Relaxed structures: C2H12B2N2

In C2H12B2N2, every C atom was replaced by Ge or Sn. Each began in the structure of C2H12B2N2, and the atoms and the lattice relaxed within its symmetry.

C2H12B2N2 (P21/c), relaxed in r2SCAN+rVV10 (our DFT code):
{"group": "P2_1/c", "cell": {"a": 4.497, "b": 6.696, "c": 9.608, "beta": 117.57}, "sites": [["B", "4e", 0.4323, 0.5456, 0.8326], ["C", "4e", 0.4454, 0.7178, 0.9525], ["H", "4e", 0.0884, 0.1495, 0.3656], ["H", "4e", 0.2005, 0.7474, 0.947], ["H", "4e", 0.2307, 0.5834, 0.697], ["H", "4e", 0.2886, 0.0185, 0.6576], ["H", "4e", 0.3236, 0.2278, 0.8069], ["H", "4e", 0.4645, 0.141, 0.0712], ["N", "4e", 0.3278, 0.1603, 0.3801]]}

C2H12B2N2 (P21/c), relaxed in LDA (CP2K):
{"group": "P2_1/c", "cell": {"a": 4.336, "b": 6.558, "c": 9.29, "beta": 116.62}, "sites": [["B", "4e", 0.4366, 0.5472, 0.8305], ["C", "4e", 0.4513, 0.7209, 0.9541], ["H", "4e", 0.0725, 0.1485, 0.36], ["H", "4e", 0.1955, 0.7466, 0.4474], ["H", "4e", 0.2343, 0.5887, 0.6914], ["H", "4e", 0.275, 0.0192, 0.6611], ["H", "4e", 0.3245, 0.2238, 0.7996], ["H", "4e", 0.4526, 0.1343, 0.0706], ["N", "4e", 0.325, 0.1607, 0.3765]]}

Ge2H12B2N2 (P21/c), relaxed in rVV10 (our DFT code):
{"group": "P2_1/c", "cell": {"a": 4.468, "b": 7.624, "c": 10.949, "beta": 112.01}, "sites": [["B", "4e", 0.421, 0.5244, 0.822], ["Ge", "4e", 0.4319, 0.7259, 0.9527], ["H", "4e", 0.0649, 0.1484, 0.3517], ["H", "4e", 0.122, 0.7178, 0.4755], ["H", "4e", 0.243, 0.5756, 0.7136], ["H", "4e", 0.3031, 0.008, 0.6736], ["H", "4e", 0.3119, 0.2437, 0.7992], ["H", "4e", 0.4002, 0.1024, 0.0616], ["N", "4e", 0.3023, 0.1562, 0.3607]]}

Ge2H12B2N2 (P21/c), relaxed in LDA (CP2K):
{"group": "P2_1/c", "cell": {"a": 4.323, "b": 7.429, "c": 10.353, "beta": 111.47}, "sites": [["B", "4e", 0.4345, 0.5295, 0.8201], ["Ge", "4e", 0.4509, 0.7278, 0.9572], ["H", "4e", 0.0518, 0.1398, 0.3417], ["H", "4e", 0.1325, 0.7116, 0.4755], ["H", "4e", 0.2609, 0.5873, 0.7059], ["H", "4e", 0.2822, 0.0091, 0.677], ["H", "4e", 0.3096, 0.245, 0.7869], ["H", "4e", 0.368, 0.1028, 0.057], ["N", "4e", 0.2994, 0.1528, 0.3535]]}
